Relaxed structures: Ba2AuP

In Ba2AuP, every P atom was replaced by As or Sb. Each began in the structure of Ba2AuP, and the atoms and the lattice relaxed within its symmetry.

Ba2AuP (R-3m), relaxed in PBEsol (VASP):
{"group": "R-3m", "cell": {"a": 4.63, "c": 22.439}, "sites": [["Au", "3a", 0, 0, 0], ["Ba", "6c", 0, 0, 0.2412], ["P", "3b", 0, 0, 0.5]]}

Ba2AuAs (R-3m), relaxed in HSE06 (VASP):
{"group": "R-3m", "cell": {"a": 4.806, "c": 23.326}, "sites": [["As", "3b", 0, 0, 0.5], ["Au", "3a", 0, 0, 0], ["Ba", "6c", 0, 0, 0.2395]]}

Ba2AuSb (R-3m), relaxed in r2SCAN (VASP):
{"group": "R-3m", "cell": {"a": 5.842, "c": 14.331}, "sites": [["Au", "3a", 0, 0, 0], ["Ba", "6c", 0, 0, 0.25], ["Sb", "3b", 0, 0, 0.5]]}

Ba2AuSb (started in R-3m), relaxed in PBEsol (VASP):
{"group": "Fm-3m", "cell": {"a": 8.105}, "sites": [["Au", "4a", 0, 0, 0], ["Ba", "8c", 0.25, 0.25, 0.25], ["Sb", "4b", 0, 0, 0.5]]}

Ba2AuSb (R-3m), relaxed in HSE06 (VASP):
{"group": "R-3m", "cell": {"a": 5.853, "c": 14.334}, "sites": [["Au", "3a", 0, 0, 0], ["Ba", "6c", 0, 0, 0.25], ["Sb", "3b", 0, 0, 0.5]]}

Ba2AuAs (R-3m), held on the lattice of Ba2AuP, relaxed in r2SCAN (VASP):
{"group": "R-3m", "cell": {"a": 4.704, "c": 22.99}, "sites": [["As", "3b", 0, 0, 0.5], ["Au", "3a", 0, 0, 0], ["Ba", "6c", 0, 0, 0.2422]]}

Ba2AuAs (R-3m), held on the lattice of Ba2AuP, relaxed in PBEsol (VASP):
{"group": "R-3m", "cell": {"a": 4.631, "c": 22.434}, "sites": [["As", "3b", 0, 0, 0.5], ["Au", "3a", 0, 0, 0], ["Ba", "6c", 0, 0, 0.2439]]}

Ba2AuAs (R-3m), held on the lattice of Ba2AuP, relaxed in HSE06 (VASP):
{"group": "R-3m", "cell": {"a": 4.696, "c": 23.568}, "sites": [["As", "3b", 0, 0, 0.5], ["Au", "3a", 0, 0, 0], ["Ba", "6c", 0, 0, 0.2399]]}
